Relaxed structures: LaAu6Si2

One point defect at a time was put into LaAu6Si2: Si vacancy; La interstitial. The perfect cell has 36 atoms. Its lattice was held, and the atoms relaxed.

A neutral Si vacancy in LaAu6Si2 (P4/mmm), 36-atom cell, relaxed in r2SCAN:
{"group": "I4mm", "cell": {"a": 8.886, "c": 17.097}, "sites": [["Au", "2a", 0, 0, 0.003], ["Au", "2a", 0, 0, 0.4963], ["Au", "4b", 0, 0.5, 0.5], ["Au", "8c", 0.2475, 0.2475, 0.4991], ["Au", "8d", 0, 0.238, 0.3859], ["Au", "8d", 0, 0.2476, 0.6128], ["Au", "8d", 0, 0.25, 0.8899], ["Au", "8d", 0, 0.2546, 0.1093], ["La", "8c", 0.2462, 0.2462, 0.251], ["Si", "2a", 0, 0, 0.174], ["Si", "2a", 0, 0, 0.6826], ["Si", "2a", 0, 0, 0.8227], ["Si", "4b", 0, 0.5, 0.1824], ["Si", "4b", 0, 0.5, 0.3234]]}

A neutral Si vacancy in LaAu6Si2 (P4/mmm), 36-atom cell, relaxed in PBEsol:
{"group": "I4mm", "cell": {"a": 8.631, "c": 17.529}, "sites": [["Au", "2a", 0, 0, 0.0012], ["Au", "2a", 0, 0, 0.4976], ["Au", "4b", 0, 0.5, 0.0003], ["Au", "8c", 0.2485, 0.2485, 0.4991], ["Au", "8d", 0, 0.2379, 0.3864], ["Au", "8d", 0, 0.2481, 0.6114], ["Au", "8d", 0, 0.2511, 0.8904], ["Au", "8d", 0, 0.2522, 0.1096], ["La", "8c", 0.2476, 0.2476, 0.251], ["Si", "2a", 0, 0, 0.1801], ["Si", "2a", 0, 0, 0.6845], ["Si", "2a", 0, 0, 0.8198], ["Si", "4b", 0, 0.5, 0.1838], ["Si", "4b", 0, 0.5, 0.32]]}

A neutral La interstitial in LaAu6Si2 (P4/mmm), 36-atom cell, relaxed in r2SCAN:
37
Lattice="0 8.8856 0 -8.8856 0 0 4.4428 4.4428 8.5485" pbc="T T T"
La -4.647 8.886 0.006
La -4.501 4.443 0.064
Si -6.717 2.227 1.008
Si -6.717 6.659 1.008
Si -2.347 2.144 1.092
Si -2.347 6.741 1.092
Au -1.707 4.443 1.65
Au -6.891 8.886 2.102
Au -2.26 8.886 2.23
Au -4.582 2.118 2.306
Au -0.023 2.231 2.31
Au -0.023 6.655 2.31
Au -4.582 6.768 2.306
La -6.698 4.443 3.098
Au -3.61 4.443 3.371
Au -0.12 8.886 4.078
Au -0.52 4.443 4.157
Au -2.311 6.779 4.22
Au -4.315 8.886 4.161
Au -2.311 10.992 4.22
Au 2.225 7.205 4.287
Au 2.225 10.566 4.287
Au -4.942 4.443 5.512
Au -0.057 6.762 6.031
Au -0.057 11.009 6.031
Au -2.02 8.886 6.133
Au -2.293 4.443 6.206
Au 1.449 4.443 6.211
Au -4.543 6.983 6.187
Au -4.543 10.789 6.187
Au 2.139 8.886 6.518
Si -2.264 6.645 7.209
Si -2.264 11.126 7.209
Si 2.11 6.577 7.298
Si 2.11 11.194 7.298
La -4.089 8.886 8.414
La 4.295 4.443 8.452

A neutral La interstitial in LaAu6Si2 (P4/mmm), 36-atom cell, relaxed in PBEsol:
37
Lattice="0 8.6314 0 -8.6314 0 0 4.3157 4.3157 8.7643" pbc="T T T"
La -4.379 4.316 0.081
Si -6.537 2.164 1.02
Si -6.537 6.468 1.02
Si -2.282 2.087 1.053
Si -2.282 6.544 1.053
Au -1.661 4.316 1.765
Au -6.646 8.631 2.221
Au -2.163 8.631 2.279
Au -4.448 2.021 2.359
Au -0.024 2.108 2.365
Au -0.024 6.524 2.365
Au -4.448 6.61 2.359
La -6.493 4.316 3.121
Au -3.533 4.316 3.495
Au -0.513 4.316 4.227
Au -4.213 8.631 4.228
Au -0.128 8.631 4.22
Au -2.226 6.584 4.318
Au -2.226 10.679 4.318
Au 2.15 6.933 4.428
Au 2.15 10.33 4.428
Au -4.805 4.316 5.666
Au -0.075 6.639 6.224
Au -0.075 10.624 6.224
Au -2.168 4.316 6.341
Au 1.337 4.316 6.268
Au -4.366 6.834 6.312
Au -2.054 8.631 6.296
Au -4.366 10.428 6.312
Au 2.006 8.631 6.641
Si -2.193 6.439 7.478
Si 2.096 6.356 7.491
Si -2.193 10.824 7.478
Si 2.096 10.907 7.491
La 4.224 4.316 8.638
La -4.054 8.631 8.64
La -0.152 4.316 8.75
